Crystal record: In2Ga3P3Bi2 (R3m)

In2Ga3P3Bi2 was derived from In2Ga3As3Sb2 (R3m; itself made from GaAs by substitution) by replacing Sb by Bi, then replacing As by P.

How was it computed?
r2SCAN: meta-GGA DFT (our DFT code), gave the structure
PBEsol: plane-wave DFT (our DFT code), relaxed for itself
PET-MAD-S 1.6: machine-learned potential, relaxed for itself

Computing times, on virtual CPUs of a shared AMD EPYC server
Method | k-points | One run
r2SCAN (our DFT code) | 9×9×9 | 3.2 min on 1 CPU
PBEsol (our DFT code) | 9×9×9 | 2.4 min on 1 CPU
rMS-RPBEl (VASP) | 9×9×9 | not given
r2SCAN+SOC (our DFT code) | 9×9×9 | 1.9 min on 4 CPUs
HSE06 (our DFT code) | 9×9×9 | 1.8 min on 16 CPUs
PET-MAD-S 1.6 | n/a | under 1 s on 1 CPU
One run is the wall time to compute the 10-atom cell from scratch, at fixed geometry with those k-points, plus any analysis of its bands, orbitals and charges, which differs between methods.

A machine-learned potential finds that this structure, once disturbed, distorts and gains at least 41 meV per atom. The formation energy's elemental references include orthorhombic P. The density of states is a broadened average over interpolated bands, and can be 20% or more from the value at the Fermi level itself.

What does the calculation predict?
Property | r2SCAN | PBEsol | PET-MAD-S 1.6
Formation energy (eV/atom) | −0.155 | −0.052 | −0.172
Volume per atom (Å³) | 26.89 | 26.55 | 26.72
Bulk modulus (GPa) | n/a | 55 | 54
Density of states at E_F (states/eV per atom) | 0.12 | 0.14 | n/a
Shear modulus (GPa) | n/a | 22 | 25
Debye temperature from elasticity (K) | n/a | 215 | 230

It has no band gap in r2SCAN. It has none in HSE06 either.

What is known of its stability?
At 0 K, r2SCAN finds no imaginary vibration at the zone centre.

Where are the atoms?
The crystal is trigonal (R3m). Its primitive cell in POSCAR format:
In2Ga3P3Bi2
1.0
4.2049 0 0
-2.1025 -3.6416 0
0 2.4277 -17.5635
Ga P In Bi
3 3 2 2
Direct
0.4055 0.8109 0.2164
0.796 0.5919 0.3879
0.5994 0.1989 0.7983
0.0593 0.1186 0.178
0.4504 0.9008 0.3512
0.8411 0.6822 0.5233
0.0113 0.0226 0.0339
0.1902 0.3804 0.5706
0.2458 0.4917 0.7375
0.651 0.302 0.9529